La2CoGaO6 (R-3)

The starting structure is Materials Project mp-1223269.

Method
VASP relaxed the atoms and the lattice in PBE+U, with PBE PAW potentials (O, Co, Ga_d, La), a 520 eV cutoff, Gaussian smearing of 0.05 eV, U = 3.32 eV on Co d and 5×5×5 k-points along the computed cell's own vectors. r2SCAN was run once at that geometry, with no U, from the same starting spins. The spins are collinear and spin–orbit coupling is left out, so no moment has an orbital part. An atom's moment is the part within a sphere round it, so the atoms' moments needn't add up to the cell's.

Computing times, on virtual CPUs of a shared Intel Xeon server
Method | k-points | Work | Runs | Total CPU time
PBE+U (VASP) | 5×5×5 | 1 cell of 10 atoms, relaxed | 26 | 19 h
r2SCAN (VASP) | 5×5×5 | 1 cell of 10 atoms, fixed geometry | 1 | 9.6 min
A total includes any relaxation, mostly from another method's geometry, and further runs for band edges, spin states, other properties or references, whose cells and meshes can differ.

The PBE+U formation energy is against the pure elements, each relaxed by the same method but with no U on Co. It includes the fitted corrections of Wang et al. (2021) that the Materials Project uses: −0.687 eV for each O and −1.638 eV for each Co. In a test on known compounds, such values lay typically 0.05 eV per atom from measured enthalpies, and over 0.18 in one case of ten. It doesn't show whether the crystal is stable against other compounds.

Structure
The crystal is trigonal (R-3). Its 10-atom cell in POSCAR format:
La2CoGaO6
1.0
2.7638 1.5957 4.4105
-2.7638 1.5957 4.4105
0 -3.1913 4.4105
O Co Ga La
6 1 1 2
Direct
0.6912 0.8156 0.2454
0.2454 0.6912 0.8156
0.8156 0.2454 0.6912
0.7546 0.3088 0.1844
0.1844 0.7546 0.3088
0.3088 0.1844 0.7546
0 0 0
0.5 0.5 0.5
0.2491 0.2491 0.2491
0.7509 0.7509 0.7509

Spin moments in μB, in the same order of atoms:
PBE+U: 0.00 0.00 0.00 0.00 0.00 0.00 0.00 0.00 0.00 0.00
r2SCAN: 0.00 0.00 0.00 0.00 0.00 0.00 0.00 0.00 0.00 0.00

Results
Property | Method and value
Net spin moment of the 10-atom cell | PBE+U gives 0.00 μB, r2SCAN gives 0.00 μB
Formation energy | PBE+U gives −2.847 eV/atom
Volume | PBE+U gives 11.67 Å³ per atom

In PBE+U the state given has no atom with a moment of 0.1 μB or more, and a gap at the computed k-points. Its spins started with sizes of 0.6 μB on Co. The crystal was first relaxed from a start with parallel spins, and two other patterns of signs were then tried at that geometry. Both ended with much the same moments as the first. An order that wasn't tried may lie lower. The same was done from high starting moments on Co, which ended 9 meV per atom higher, with up to 3.1 μB on Co. The relaxation kept the symmetry of the atoms and their starting spins. Any distortions of under 0.02 Å were then averaged out.